Relaxed structures: CoNi3

A uniaxial stress strained CoNi3 along [0001]. Positive strain is tensile. Indices refer to the conventional cell of the ordered crystal (R-3m). On the cubic axes of the simpler crystal in which Co and Ni aren't told apart, [0001] is of the type <111>. The atoms and the rest of the lattice relaxed, so that the only stress is the imposed one.

CoNi3 (R-3m), -0.5% uniaxial strain along [0001], spin-polarized, relaxed in PBEsol (Quantum ESPRESSO):
{"group": "R-3m", "cell": {"a": 2.446, "c": 23.933}, "sites": [["Co", "3a", 0, 0, 0], ["Ni", "3b", 0, 0, 0.5], ["Ni", "6c", 0, 0, 0.2506]]}

CoNi3 (R-3m), -1% uniaxial strain along [0001], spin-polarized, relaxed in PBEsol (Quantum ESPRESSO):
{"group": "R-3m", "cell": {"a": 2.449, "c": 23.812}, "sites": [["Co", "3a", 0, 0, 0], ["Ni", "3b", 0, 0, 0.5], ["Ni", "6c", 0, 0, 0.2505]]}

CoNi3 (R-3m), -1.5% uniaxial strain along [0001], spin-polarized, relaxed in PBEsol (Quantum ESPRESSO):
{"group": "R-3m", "cell": {"a": 2.452, "c": 23.692}, "sites": [["Co", "3a", 0, 0, 0], ["Ni", "3b", 0, 0, 0.5], ["Ni", "6c", 0, 0, 0.2505]]}

CoNi3 (R-3m), -1.5% uniaxial strain along [0001], other dimensions held, spin-polarized, relaxed in PBEsol (Quantum ESPRESSO):
{"group": "R-3m", "cell": {"a": 2.444, "c": 23.692}, "sites": [["Co", "3a", 0, 0, 0], ["Ni", "3b", 0, 0, 0.5], ["Ni", "6c", 0, 0, 0.2505]]}
